Crystal record: Sn4N (Cmce)

This crystal was built from Zr4N (Cmce) by replacing Zr by Sn.

How was it computed?
Structure relaxed by r2SCAN in the program VASP. Relaxed separately: PBEsol (Quantum ESPRESSO) and the machine-learned potential MACE-MPA-0.

Computing times, on virtual CPUs of a shared Intel Xeon server
Method | k-points | One run
r2SCAN (VASP) | 6×6×7 | not given
r2SCAN (GPAW) | 6×6×7 | 14 min on 8 CPUs
PBEsol (Quantum ESPRESSO) | 6×6×7 | not given
MACE-MPA-0 | n/a | under 1 s on 1 CPU
One run is the wall time to compute the 10-atom cell from scratch, at fixed geometry with those k-points, plus any analysis of its bands, orbitals and charges, which differs between methods.

A machine-learned potential finds that this structure, once disturbed, distorts and gains at least 118 meV per atom. The density of states is a broadened average over interpolated bands, and can be 20% or more from the value at the Fermi level itself.

Where are the atoms?
The crystal is orthorhombic, Cmce (No. 64), with a = 6.945 Å, b = 12.673 Å, c = 5.174 Å. Its sites are N 4a (0, 0, 0); Sn 8e (1/4, 0.4168, 1/4), 8f (0, 0.1573, 0.288).

What does the calculation predict?
Property | Method and value
Formation energy (eV/atom) | r2SCAN gives 0.450, PBEsol gives 0.243, MACE-MPA-0 gives 0.377
Volume per atom (Å³) | r2SCAN gives 22.77, PBEsol gives 21.98, MACE-MPA-0 gives 23.27
Density of states at E_F (states/eV per atom) | r2SCAN gives 0.37, PBEsol gives 0.39

It has no band gap in r2SCAN, and the states at the Fermi level are mainly Sn p.

What is known of its stability?
At 0 K, MACE-MPA-0 finds it unstable, with imaginary vibration at the zone centre (down to 239i cm⁻¹). In r2SCAN it is unstable against its elements.